BeV2O6 (C2)

The starting structure is a calculated one, made by putting other elements into a structure from the Materials Project or the Crystallography Open Database and relaxing it with the learned potential PET-OMat.

r2SCAN: meta-GGA DFT (our DFT code), gave the structure
PBEsol: plane-wave DFT (our DFT code), relaxed for itself

Computing times, on virtual CPUs of a shared AMD EPYC server
Method | k-points | One run
r2SCAN (our DFT code) | 8×8×4 | 60 s on 1 CPU
r2SCAN (VASP) | 8×8×4 | not given
PBEsol (our DFT code) | 8×8×4 | 33 s on 1 CPU
r2SCAN+D3(BJ) (our DFT code) | 8×8×4 | 37 s on 1 CPU
HSE06 (our DFT code) | 8×8×4 | 1.9 min on 2 CPUs
DSH (our DFT code) | 4×4×2 | 47 s on 1 CPU
One run is the wall time to compute the 9-atom cell from scratch, at fixed geometry with those k-points, plus any analysis of its bands, orbitals and charges, which differs between methods. One run of DSH (our DFT code) leaves out the run for its permittivity.

The crystal is monoclinic, C2 (No. 5), with a = 9.164 Å, b = 3.656 Å, c = 6.300 Å, β = 92.6°. Its sites are Be 2a (0, 0.998, 0); O 4c (0.423, 0.272, 0.189), 4c (0.131, 0.232, 0.120), 4c (0.242, 0.250, 0.612); V 4c (0.265, 0.248, 0.304). Be has 4 O at 1.63 Å; V has 5 O at 1.65 to 1.97 Å.

Method | Formation energy (eV/atom) | Bulk modulus (GPa) | Shear modulus (GPa)
r2SCAN | −2.556 | n/a | n/a
PBEsol | −2.412 | 52 | 41

At 0 K, PBEsol finds no imaginary vibration at the zone centre. The machine-learned potential MACE-MPA-0 relaxes the crystal into a higher symmetry, or very nearly so.